Relaxed structures: Sc2CrAuC

In Sc2CrAuC at 4 GPa, every Sc atom was replaced by Lu or Hf. Each began in the structure of Sc2CrAuC, and the atoms and the lattice relaxed at 4 GPa within its symmetry.

Sc2CrAuC (P4/mmm), at 4 GPa, spin-polarized, relaxed in mBEEF (VASP):
{"group": "P4/mmm", "cell": {"a": 4.532, "c": 3.82}, "sites": [["Au", "1c", 0.5, 0.5, 0], ["C", "1b", 0, 0, 0.5], ["Cr", "1a", 0, 0, 0], ["Sc", "2e", 0, 0.5, 0.5]]}

Sc2CrAuC (P4/mmm), at 4 GPa, spin-polarized, relaxed in HSE12s (our DFT code):
{"group": "P4/mmm", "cell": {"a": 4.542, "c": 3.864}, "sites": [["Au", "1c", 0.5, 0.5, 0], ["C", "1b", 0, 0, 0.5], ["Cr", "1a", 0, 0, 0], ["Sc", "2e", 0, 0.5, 0.5]]}

Lu2CrAuC (P4/mmm), at 4 GPa, spin-polarized, relaxed in r2SCAN (our DFT code):
{"group": "P4/mmm", "cell": {"a": 4.758, "c": 3.829}, "sites": [["Au", "1c", 0.5, 0.5, 0], ["C", "1b", 0, 0, 0.5], ["Cr", "1a", 0, 0, 0], ["Lu", "2e", 0, 0.5, 0.5]]}

Lu2CrAuC (P4/mmm), at 4 GPa, spin-polarized, relaxed in PBEsol (our DFT code):
{"group": "P4/mmm", "cell": {"a": 4.693, "c": 3.787}, "sites": [["Au", "1c", 0.5, 0.5, 0], ["C", "1b", 0, 0, 0.5], ["Cr", "1a", 0, 0, 0], ["Lu", "2e", 0, 0.5, 0.5]]}

Lu2CrAuC (P4/mmm), at 4 GPa, spin-polarized, relaxed in r2SCAN+rVV10 (our DFT code):
{"group": "P4/mmm", "cell": {"a": 4.737, "c": 3.819}, "sites": [["Au", "1c", 0.5, 0.5, 0], ["C", "1b", 0, 0, 0.5], ["Cr", "1a", 0, 0, 0], ["Lu", "2e", 0, 0.5, 0.5]]}

Lu2CrAuC (P4/mmm), at 4 GPa, spin-polarized, relaxed in HSE06 (our DFT code):
{"group": "P4/mmm", "cell": {"a": 4.802, "c": 3.843}, "sites": [["Au", "1c", 0.5, 0.5, 0], ["C", "1b", 0, 0, 0.5], ["Cr", "1a", 0, 0, 0], ["Lu", "2e", 0, 0.5, 0.5]]}

Hf2CrAuC (P4/mmm), at 4 GPa, relaxed in r2SCAN (our DFT code):
{"group": "P4/mmm", "cell": {"a": 4.473, "c": 3.792}, "sites": [["Au", "1c", 0.5, 0.5, 0], ["C", "1b", 0, 0, 0.5], ["Cr", "1a", 0, 0, 0], ["Hf", "2e", 0, 0.5, 0.5]]}

Hf2CrAuC (P4/mmm), at 4 GPa, relaxed in PBEsol (our DFT code):
{"group": "P4/mmm", "cell": {"a": 4.438, "c": 3.78}, "sites": [["Au", "1c", 0.5, 0.5, 0], ["C", "1b", 0, 0, 0.5], ["Cr", "1a", 0, 0, 0], ["Hf", "2e", 0, 0.5, 0.5]]}

Hf2CrAuC (P4/mmm), at 4 GPa, relaxed in r2SCAN+rVV10 (our DFT code):
{"group": "P4/mmm", "cell": {"a": 4.458, "c": 3.785}, "sites": [["Au", "1c", 0.5, 0.5, 0], ["C", "1b", 0, 0, 0.5], ["Cr", "1a", 0, 0, 0], ["Hf", "2e", 0, 0.5, 0.5]]}

Hf2CrAuC (P4/mmm), at 4 GPa, relaxed in mBEEF (VASP):
{"group": "P4/mmm", "cell": {"a": 4.43, "c": 3.776}, "sites": [["Au", "1c", 0.5, 0.5, 0], ["C", "1b", 0, 0, 0.5], ["Cr", "1a", 0, 0, 0], ["Hf", "2e", 0, 0.5, 0.5]]}

Hf2CrAuC (P4/mmm), at 4 GPa, relaxed in HSE06 (our DFT code):
{"group": "P4/mmm", "cell": {"a": 4.477, "c": 3.785}, "sites": [["Au", "1c", 0.5, 0.5, 0], ["C", "1b", 0, 0, 0.5], ["Cr", "1a", 0, 0, 0], ["Hf", "2e", 0, 0.5, 0.5]]}

Hf2CrAuC (P4/mmm), at 4 GPa, relaxed in HSE12s (our DFT code):
{"group": "P4/mmm", "cell": {"a": 4.48, "c": 3.783}, "sites": [["Au", "1c", 0.5, 0.5, 0], ["C", "1b", 0, 0, 0.5], ["Cr", "1a", 0, 0, 0], ["Hf", "2e", 0, 0.5, 0.5]]}
